Relaxed structures: Ta5W

In Ta5W, a fraction x of the Ta atoms was replaced by Mo. Every composition used one cell of 6 atoms with 5 of these sites, and the atoms and the lattice relaxed.

Ta5W (Cmmm), relaxed in r2SCAN-L (VASP):
{"group": "Cmmm", "cell": {"a": 4.653, "b": 14.031, "c": 3.277}, "sites": [["Ta", "2a", 0, 0, 0], ["Ta", "4i", 0, 0.3386, 0], ["Ta", "4j", 0, 0.1694, 0.5], ["W", "2c", 0, 0.5, 0.5]]}

Ta4MoW (Cmmm), relaxed in PBEsol (our DFT code):
{"group": "Cmmm", "cell": {"a": 4.648, "b": 13.508, "c": 3.216}, "sites": [["Mo", "2a", 0, 0, 0], ["Ta", "4i", 0, 0.3361, 0], ["Ta", "4j", 0, 0.162, 0.5], ["W", "2c", 0, 0.5, 0.5]]}

Ta4MoW (Cmmm), relaxed in r2SCAN+SOC (our DFT code):
{"group": "Cmmm", "cell": {"a": 4.692, "b": 13.555, "c": 3.24}, "sites": [["Mo", "2a", 0, 0, 0], ["Ta", "4i", 0, 0.3361, 0], ["Ta", "4j", 0, 0.1613, 0.5], ["W", "2c", 0, 0.5, 0.5]]}

Ta4MoW (Cmmm), relaxed in HSE06 (our DFT code):
{"group": "Cmmm", "cell": {"a": 4.728, "b": 13.483, "c": 3.232}, "sites": [["Mo", "2a", 0, 0, 0], ["Ta", "4i", 0, 0.337, 0], ["Ta", "4j", 0, 0.1601, 0.5], ["W", "2c", 0, 0.5, 0.5]]}

Ta2Mo3W (Cmmm), relaxed in PBEsol (our DFT code):
{"group": "Cmmm", "cell": {"a": 4.495, "b": 13.48, "c": 3.176}, "sites": [["Mo", "2a", 0, 0, 0], ["Mo", "4i", 0, 0.3357, 0], ["Ta", "4j", 0, 0.1664, 0.5], ["W", "2c", 0, 0.5, 0.5]]}

Ta2Mo3W (Cmmm), relaxed in r2SCAN+SOC (our DFT code):
{"group": "Cmmm", "cell": {"a": 4.523, "b": 13.562, "c": 3.195}, "sites": [["Mo", "2a", 0, 0, 0], ["Mo", "4i", 0, 0.3359, 0], ["Ta", "4j", 0, 0.1664, 0.5], ["W", "2c", 0, 0.5, 0.5]]}

Ta2Mo3W (Cmmm), relaxed in r2SCAN-L (VASP):
{"group": "Cmmm", "cell": {"a": 4.538, "b": 13.614, "c": 3.21}, "sites": [["Mo", "2a", 0, 0, 0], ["Mo", "4i", 0, 0.3359, 0], ["Ta", "4j", 0, 0.1665, 0.5], ["W", "2c", 0, 0.5, 0.5]]}

Ta2Mo3W (Cmmm), relaxed in HSE06 (our DFT code):
{"group": "Cmmm", "cell": {"a": 4.511, "b": 13.506, "c": 3.189}, "sites": [["Mo", "2a", 0, 0, 0], ["Mo", "4i", 0, 0.3362, 0], ["Ta", "4j", 0, 0.1664, 0.5], ["W", "2c", 0, 0.5, 0.5]]}

TaMo4W (Amm2), relaxed in PBEsol (our DFT code):
{"group": "Amm2", "cell": {"a": 3.156, "b": 4.467, "c": 13.373}, "sites": [["Mo", "2a", 0, 0, 0.0025], ["Mo", "2a", 0, 0, 0.3331], ["Mo", "2a", 0, 0, 0.6645], ["Mo", "2b", 0.5, 0, 0.1662], ["Ta", "2b", 0.5, 0, 0.8334], ["W", "2b", 0.5, 0, 0.5003]]}

TaMo4W (Amm2), relaxed in r2SCAN+SOC (our DFT code):
{"group": "Amm2", "cell": {"a": 3.175, "b": 4.495, "c": 13.46}, "sites": [["Mo", "2a", 0, 0, 0.0027], ["Mo", "2a", 0, 0, 0.3332], ["Mo", "2a", 0, 0, 0.6643], ["Mo", "2b", 0.5, 0, 0.1662], ["Ta", "2b", 0.5, 0, 0.8336], ["W", "2b", 0.5, 0, 0.5001]]}

TaMo4W (Amm2), relaxed in HSE06 (our DFT code):
{"group": "Amm2", "cell": {"a": 3.16, "b": 4.475, "c": 13.435}, "sites": [["Mo", "2a", 0, 0, 0.0032], ["Mo", "2a", 0, 0, 0.3329], ["Mo", "2a", 0, 0, 0.664], ["Mo", "2b", 0.5, 0, 0.1662], ["Ta", "2b", 0.5, 0, 0.8335], ["W", "2b", 0.5, 0, 0.5002]]}

Mo5W (Cmmm), relaxed in r2SCAN-L (VASP):
{"group": "Cmmm", "cell": {"a": 4.477, "b": 13.432, "c": 3.166}, "sites": [["Mo", "2a", 0, 0, 0], ["Mo", "4i", 0, 0.3331, 0], ["Mo", "4j", 0, 0.1667, 0.5], ["W", "2c", 0, 0.5, 0.5]]}
